Relaxed structures: Ti3IrRh2

Films of Ti3IrRh2 were cut with (110) or (101) faces. Each has the bulk's composition, and bare surfaces. Indices refer to the conventional cell of the ordered crystal (P4/mmm). On the tetragonal axes of the simpler crystal in which Rh and Ir aren't told apart, (110) is of the type {110} and (101) is of the type {301}. The in-plane lattice was held at the bulk's, and all atoms relaxed.

The (110) surface of Ti3IrRh2 (P4/mmm), 8.2 Å film, relaxed in r2SCAN:
24
Lattice="10.2463 0 0 0 4.1572 0 0 0 19.1831" pbc="T T F"
Ti 3.538 2.079 6.242
Ti 6.708 2.079 6.242
Ir 5.123 0 6.521
Rh 1.705 0 6.643
Rh 8.541 0 6.643
Ti 0 2.079 6.71
Ti 3.452 0 8.465
Ti 6.794 0 8.465
Ir 5.123 2.079 8.52
Rh 1.982 2.079 8.551
Rh 8.265 2.079 8.551
Ti 0 0 8.665
Ti 0 2.079 10.518
Rh 1.982 0 10.632
Rh 8.265 0 10.632
Ir 5.123 0 10.663
Ti 3.452 2.079 10.718
Ti 6.794 2.079 10.718
Ti 0 0 12.473
Rh 1.705 2.079 12.54
Rh 8.541 2.079 12.54
Ir 5.123 2.079 12.662
Ti 3.538 0 12.941
Ti 6.708 0 12.941

The (110) surface of Ti3IrRh2 (P4/mmm), 8.2 Å film, relaxed in PBEsol:
24
Lattice="10.2372 0 0 0 4.1199 0 0 0 19.1831" pbc="T T F"
Ti 3.531 2.06 6.268
Ti 6.706 2.06 6.268
Ir 5.119 0 6.535
Rh 1.734 0 6.66
Rh 8.503 0 6.66
Ti 0 2.06 6.757
Ti 3.452 0 8.476
Ti 6.786 0 8.476
Ir 5.119 2.06 8.527
Rh 1.97 2.06 8.56
Rh 8.268 2.06 8.56
Ti 0 0 8.677
Ti 0 2.06 10.506
Rh 1.97 0 10.623
Rh 8.268 0 10.623
Ir 5.119 0 10.656
Ti 3.452 2.06 10.707
Ti 6.786 2.06 10.707
Ti 0 0 12.426
Rh 1.734 2.06 12.523
Rh 8.503 2.06 12.523
Ir 5.119 2.06 12.648
Ti 3.531 0 12.915
Ti 6.706 0 12.915

The (110) surface of Ti3IrRh2 (P4/mmm), 8.2 Å film, relaxed in r2SCAN+D3(BJ):
24
Lattice="10.1924 0 0 0 4.1358 0 0 0 19.1831" pbc="T T F"
Ti 3.508 2.068 6.237
Ti 6.684 2.068 6.237
Ir 5.096 0 6.521
Rh 1.698 0 6.636
Rh 8.495 0 6.636
Ti 0 2.068 6.696
Ti 3.433 0 8.468
Ti 6.759 0 8.468
Ir 5.096 2.068 8.524
Rh 1.965 2.068 8.553
Rh 8.228 2.068 8.553
Ti 0 0 8.667
Ti 0 2.068 10.516
Rh 1.965 0 10.63
Rh 8.228 0 10.63
Ir 5.096 0 10.659
Ti 3.433 2.068 10.715
Ti 6.759 2.068 10.715
Ti 0 0 12.487
Rh 1.698 2.068 12.547
Rh 8.495 2.068 12.547
Ir 5.096 2.068 12.662
Ti 3.508 0 12.946
Ti 6.684 0 12.946

The (101) surface of Ti3IrRh2 (P4/mmm), 8.4 Å film, relaxed in r2SCAN:
18
Lattice="10.6596 0 0 0 2.9396 0 0 0 20.4707" pbc="T T F"
Ti 6.575 0 6.401
Rh 1.11 1.47 6.705
Ir 4.785 1.47 7.435
Ti 9.898 0 7.707
Ti 2.638 0 8.08
Rh 7.667 1.47 8.191
Ti 5.728 0 9.31
Rh 0.687 1.47 9.402
Ti 9.058 0 10.235
Ir 3.728 1.47 10.235
Rh 6.77 1.47 11.068
Ti 1.729 0 11.16
Rh 10.449 1.47 12.28
Ti 4.818 0 12.391
Ti 8.218 0 12.764
Ir 2.672 1.47 13.036
Rh 6.347 1.47 13.766
Ti 0.882 0 14.07

The (101) surface of Ti3IrRh2 (P4/mmm), 8.4 Å film, relaxed in PBEsol:
18
Lattice="10.6436 0 0 0 2.9132 0 0 0 20.4707" pbc="T T F"
Ti 6.612 0 6.454
Rh 1.119 1.457 6.718
Ir 4.796 1.457 7.459
Ti 9.891 0 7.679
Ti 2.655 0 8.09
Rh 7.675 1.457 8.255
Ti 5.724 0 9.337
Rh 0.67 1.457 9.378
Ti 9.045 0 10.235
Ir 3.723 1.457 10.235
Ti 1.722 0 11.134
Rh 6.776 1.457 11.093
Rh 10.414 1.457 12.216
Ti 4.791 0 12.381
Ti 8.199 0 12.792
Ir 2.65 1.457 13.012
Rh 6.326 1.457 13.753
Ti 0.834 0 14.017

The (101) surface of Ti3IrRh2 (P4/mmm), 8.4 Å film, relaxed in r2SCAN+D3(BJ):
18
Lattice="10.6037 0 0 0 2.9245 0 0 0 20.4707" pbc="T T F"
Ti 6.553 0 6.396
Rh 1.107 1.462 6.7
Ir 4.76 1.462 7.434
Ti 9.848 0 7.701
Ti 2.625 0 8.087
Rh 7.632 1.462 8.199
Ti 5.701 0 9.309
Rh 0.682 1.462 9.4
Ti 9.011 0 10.235
Ir 3.709 1.462 10.235
Rh 6.736 1.462 11.071
Ti 1.717 0 11.162
Rh 10.389 1.462 12.271
Ti 4.793 0 12.384
Ti 8.173 0 12.77
Ir 2.658 1.462 13.037
Rh 6.311 1.462 13.771
Ti 0.865 0 14.075
